Relaxed structures: Sr2TiSnO6

In Sr2TiSnO6, every Sr atom was replaced by Ca, Ba or Pb. Each began in the structure of Sr2TiSnO6, and the atoms and the lattice relaxed within its symmetry.

Ca2TiSnO6 (Fm-3m), held on the lattice of Sr2TiSnO6, relaxed in PBEsol (Quantum ESPRESSO):
{"group": "Fm-3m", "cell": {"a": 7.952}, "sites": [["Ca", "8c", 0.25, 0.25, 0.25], ["O", "24e", 0, 0, 0.2438], ["Sn", "4b", 0, 0, 0.5], ["Ti", "4a", 0, 0, 0]]}
